Relaxed structures: Pt4TeS3Se4

In Pt4TeS3Se4, one Se atom in 12 (site 2 of 2) was replaced by As or Br. All runs used one cell of 36 atoms, in which the atoms and the lattice relaxed.

Pt4TeS3Se4 (P3m1), relaxed in PBEsol (VASP):
{"group": "P3m1", "cell": {"a": 7.43, "c": 4.982}, "sites": [["Pt", "1c", "2/3", "1/3", 0.9858], ["Pt", "3d", 0.1711, 0.3421, 0.9983], ["S", "3d", 0.0063, 0.5031, 0.7657], ["Se", "1b", "1/3", "2/3", 0.2873], ["Se", "3d", 0.3347, 0.1673, 0.2441], ["Te", "1a", 0, 0, 0.7024]]}

As substituting for Se (site 2 of 2) in Pt4TeS3Se4 (P3m1), 1 in 12, relaxed in PBEsol (VASP):
{"group": "R3", "cell": {"a": 12.886, "c": 14.788}, "sites": [["As", "3a", 0, 0, 0.0977], ["Pt", "9b", 0.0002, 0.3335, 0.6614], ["Pt", "9b", 0.0002, 0.8382, 0.3312], ["Pt", "9b", 0.1621, 0.1619, 0.6658], ["Pt", "9b", 0.1625, 0.1624, 0.0022], ["S", "9b", 0.0002, 0.162, 0.9253], ["S", "9b", 0.0003, 0.1634, 0.5874], ["S", "9b", 0.1633, 0.0005, 0.2527], ["Se", "3a", 0, 0, 0.4285], ["Se", "3a", 0, 0, 0.7632], ["Se", "9b", 0.0006, 0.5001, 0.0808], ["Se", "9b", 0.001, 0.5, 0.4162], ["Se", "9b", 0.1668, 0.3348, 0.0821], ["Te", "9b", 0.0017, 0.6679, 0.232]]}

Br substituting for Se (site 2 of 2) in Pt4TeS3Se4 (P3m1), 1 in 12, relaxed in PBEsol (VASP):
{"group": "R3", "cell": {"a": 12.87, "c": 15.108}, "sites": [["Br", "3a", 0, 0, 0.1038], ["Pt", "9b", 0.0004, 0.3337, 0.6629], ["Pt", "9b", 0.0014, 0.8381, 0.3331], ["Pt", "9b", 0.1625, 0.1616, 0.6655], ["Pt", "9b", 0.1648, 0.1642, 0.9969], ["S", "9b", 0.0003, 0.1642, 0.5891], ["S", "9b", 0.0004, 0.1645, 0.9212], ["S", "9b", 0.1651, 0.0006, 0.2575], ["Se", "3a", 0, 0, 0.4287], ["Se", "3a", 0, 0, 0.7614], ["Se", "9b", 0.0008, 0.5025, 0.7474], ["Se", "9b", 0.1655, 0.334, 0.4147], ["Se", "9b", 0.1664, 0.833, 0.7462], ["Te", "9b", 0.0014, 0.668, 0.2344]]}
